Computed properties of TaCu5 (R-3c)

This crystal was built from NbCu5 (R-3c; itself made from MoAl5 by substitution) by replacing Nb by Ta.

The geometry is from r2SCAN (VASP, 500 eV cutoff) under symmetry constraints. Values from LDA (VASP) and the machine-learned potential MACE-MPA-0 follow a separate relaxation.

Computing times, on virtual CPUs of a shared server
Method | k-points | One run
r2SCAN (VASP) | 8×8×8 | not given
r2SCAN (GPAW) | 8×8×8 | 10 min on 8 CPUs
LDA (VASP) | 8×8×8 | not given
r2SCAN (GPAW, second run) | 8×8×8 | 11 min on 8 CPUs
MACE-MPA-0 | n/a | under 1 s on 1 CPU
One run is the wall time to compute the 12-atom cell from scratch, at fixed geometry with those k-points, plus any analysis of its bands, orbitals and charges, which differs between methods.

The density of states is a broadened average over interpolated bands, and can be 20% or more from the value at the Fermi level itself.

The crystal is trigonal, R-3c (No. 167, hexagonal axes), with a = 4.534 Å, c = 25.641 Å. Its sites are Cu 12c (0, 0, 0.1641), 18e (0, 0.3198, 1/4); Ta 6b (0, 0, 0).

Formation energy (eV/atom): r2SCAN gives 0.169, LDA gives 0.154, MACE-MPA-0 gives 0.159
Volume per atom (Å³): r2SCAN gives 12.68, LDA gives 12.15, MACE-MPA-0 gives 13.09
Bulk modulus (GPa): MACE-MPA-0 gives 157
Density of states within 0.4 eV of E_F (states/eV per atom): r2SCAN gives 0.47, LDA gives 0.48

It has no band gap in r2SCAN, and the states at the Fermi level are mainly Ta d and Cu d.

At 0 K, MACE-MPA-0 finds no imaginary vibration in a supercell of 48 atoms. In r2SCAN it is unstable against its elements.